Relaxed structures: Ni5Al

In Ni5Al, one Al atom in 6 was replaced by Zn, Ga or Sn. All runs used one cell of 36 atoms, in which the atoms and the lattice relaxed.

Zn substituting for Al in Ni5Al (Cmmm), 1 in 6, spin-polarized, relaxed in PBEsol:
{"group": "Cmmm", "cell": {"a": 10.463, "b": 10.557, "c": 6.975}, "sites": [["Al", "2b", 0, 0.5, 0], ["Al", "4i", 0, 0.1671, 0], ["Al", "4j", 0, 0.1664, 0.5], ["Ni", "4g", 0.1679, 0, 0], ["Ni", "4h", 0.1677, 0, 0.5], ["Ni", "4k", 0, 0, 0.2495], ["Ni", "8n", 0, 0.3331, 0.2498], ["Ni", "8o", 0.1697, 0.5, 0.2497], ["Ni", "8p", 0.1677, 0.3334, 0], ["Ni", "8q", 0.1681, 0.3328, 0.5], ["Ni", "16r", 0.1694, 0.1666, 0.2499], ["Zn", "2c", 0, 0.5, 0.5]]}

Ga substituting for Al in Ni5Al (Cmmm), 1 in 6, spin-polarized, relaxed in PBEsol:
{"group": "Cmmm", "cell": {"a": 10.456, "b": 10.576, "c": 6.973}, "sites": [["Al", "2b", 0, 0.5, 0], ["Al", "4i", 0, 0.1668, 0], ["Al", "4j", 0, 0.166, 0.5], ["Ga", "2c", 0, 0.5, 0.5], ["Ni", "4g", 0.168, 0, 0], ["Ni", "4h", 0.1673, 0, 0.5], ["Ni", "4k", 0, 0, 0.2493], ["Ni", "8n", 0, 0.3329, 0.2499], ["Ni", "8o", 0.1695, 0.5, 0.25], ["Ni", "8p", 0.1676, 0.3333, 0], ["Ni", "8q", 0.1679, 0.3328, 0.5], ["Ni", "16r", 0.1695, 0.1666, 0.2498]]}

Sn substituting for Al in Ni5Al (Cmmm), 1 in 6, spin-polarized, relaxed in PBEsol:
{"group": "Cmmm", "cell": {"a": 10.513, "b": 10.638, "c": 7.005}, "sites": [["Al", "2b", 0, 0.5, 0], ["Al", "4i", 0, 0.1643, 0], ["Al", "4j", 0, 0.1662, 0.5], ["Ni", "4g", 0.1662, 0, 0], ["Ni", "4h", 0.1676, 0, 0.5], ["Ni", "4k", 0, 0, 0.2515], ["Ni", "8n", 0, 0.3291, 0.2435], ["Ni", "8o", 0.1727, 0.5, 0.244], ["Ni", "8p", 0.1684, 0.3325, 0], ["Ni", "8q", 0.1702, 0.3301, 0.5], ["Ni", "16r", 0.1692, 0.1664, 0.2489], ["Sn", "2c", 0, 0.5, 0.5]]}
